Monoclinic Sn3Ge3Se2S2Te2 from first principles

Sn3Ge3Se2S2Te2 was modelled from Sn3Ge3Se4Te2 (Cm; itself made from GeSe by substitution) by replacing 50% of the Se by S in an ordered pattern.

Method
PBEsol: plane-wave DFT (our DFT code), gave the structure
PET-OMAD-S: machine-learned potential, relaxed for itself
r2SCAN: meta-GGA DFT (our DFT code), relaxed for itself

Computing times, on virtual CPUs of a shared AMD EPYC server
Method | k-points | One run
PBEsol (our DFT code) | 6×3×6 | 1.8 min on 1 CPU
r2SCAN (our DFT code) | 6×3×6 | 1.7 min on 1 CPU
r2SCAN50 (VASP) | 3×2×3 | not given
HSE06 (VASP) | 3×2×3 | not given
PET-OMAD-S | n/a | under 1 s on 1 CPU
One run is the wall time to compute the 12-atom cell from scratch, at fixed geometry with those k-points, plus any analysis of its bands, orbitals and charges, which differs between methods.

Spin-orbit coupling is left out of the properties listed below, though the crystal holds Te. The formation energy's elemental references include the S8 molecule.

Structure
The crystal is monoclinic (Cm). Its primitive cell in fractional coordinates:
a, b, c = 4.097, 8.268, 9.259 Å; α, β, γ = 103.32°, 102.78°, 90°
Ge 0.6644 0.3329 0.3289
Ge 0.3375 0.6724 0.6749
Ge 0.6785 0.8137 0.3569
S 0.8193 0.9054 0.6387
S 0.5016 0.2659 0.0032
Se 0.172 0.6001 0.344
Se 0.492 0.7568 0.984
Sn 0.9941 0.9954 0.9881
Sn 0.3413 0.1415 0.6827
Sn 0.0084 0.4926 0.0169
Te 0.1637 0.0941 0.3273
Te 0.8272 0.4292 0.6544

Properties
Property | PBEsol | PET-OMAD-S | r2SCAN
Band gap (eV) | n/a | n/a | 0.44
Formation energy (eV/atom) | −0.287 | −0.285 | −0.232
Volume per atom (Å³) | 24.77 | 24.82 | 26.83
Bulk modulus (GPa) | 41 | 40 | 30

Local-orbital LDA in the program SIESTA disagrees on the band gap, giving 0.13 eV. SOGGA in the program VASP has no result, as its relaxation didn't settle in 14 steps.

Stability
The polar vibrations of monochalcogenides of Ge, Sn or Pb are sensitive to the pseudopotential, the basis and, with a narrow gap or none, the k-mesh. Under one functional, two programs can differ on them by tens of cm⁻¹, and even on whether the cell is stable, so a difference between methods needn't come from the functional. At 0 K, PBEsol finds no imaginary vibration at the zone centre. Its PBEsol energy of mixing from Sn3Ge3Se4Te2 and Sn3Ge3S4Te2 in the Cm structure is −4 meV/atom.